Computed properties of Y5N3O3 (Pmm2)

Y5N3O3 was modelled from Al5N3O3 (Pmm2) by replacing Al by Y.

r2SCAN: meta-GGA DFT (VASP), gave the structure
G0W0@r2SCAN: many-body GW (VASP), at the r2SCAN geometry
PBEsol: plane-wave DFT (VASP), relaxed for itself

Computing times, on virtual CPUs of a shared Intel Xeon server
Method | k-points | One run
r2SCAN (VASP) | 7×2×5 | 4.3 min on 2 CPUs
PBEsol (VASP) | 7×2×5 | 3.7 min on 1 CPU
LAK (VASP) | 7×2×5 | 7.1 min on 2 CPUs
HSE06 (VASP) | 4×1×3 | 3.2 min on 12 CPUs
G0W0@r2SCAN (VASP) | 4×2×3 | 40 min on 16 CPUs
evGW0@r2SCAN (VASP) | 3×1×2 | 18 min on 16 CPUs
One run is the wall time to compute the 11-atom cell from scratch, at fixed geometry with those k-points, plus any analysis of its bands, orbitals and charges, which differs between methods.

A machine-learned potential finds that this structure, once disturbed, distorts and gains at least 46 meV per atom. The G0W0@r2SCAN gap is rough, as its basis and k-mesh aren't fully converged.

Property | r2SCAN | G0W0@r2SCAN | PBEsol
Band gap (eV) | 2.60 | 3.21 | 2.15
Formation energy (eV/atom) | −2.480 | n/a | −2.299
Volume per atom (Å³) | 20.10 | n/a | 19.66
Harmonic-mean electron mass (m_e) | 0.487 | n/a | 0.472

In r2SCAN the gap is indirect; the valence edge is mainly N p and Y p. The self-consistent evGW0@r2SCAN in the program VASP gives a band gap of 3.37 eV. HLE16 in the program VASP disagrees on the harmonic-mean electron mass, giving 1.081 m_e.

At 0 K, PBEsol finds no imaginary vibration at the zone centre, though the machine-learned potential SevenNet-l3i5 finds it unstable against strain.

data_Y5N3O3
_symmetry_space_group_name_H-M 'Pmm2'
_symmetry_Int_Tables_number 25
_cell_length_a 3.754
_cell_length_b 11.216
_cell_length_c 5.251
_cell_angle_alpha 90
_cell_angle_beta 90
_cell_angle_gamma 90
loop_
_atom_site_label
_atom_site_fract_x
_atom_site_fract_y
_atom_site_fract_z
N1 0.5 0 0.2546
N2 0 0.1671 0.7492
O1 0 0.5 0.8525
O2 0.5 0.3015 0.2183
Y1 0 0 0.0045
Y2 0 0.3333 0.0135
Y3 0.5 0.1649 0.5069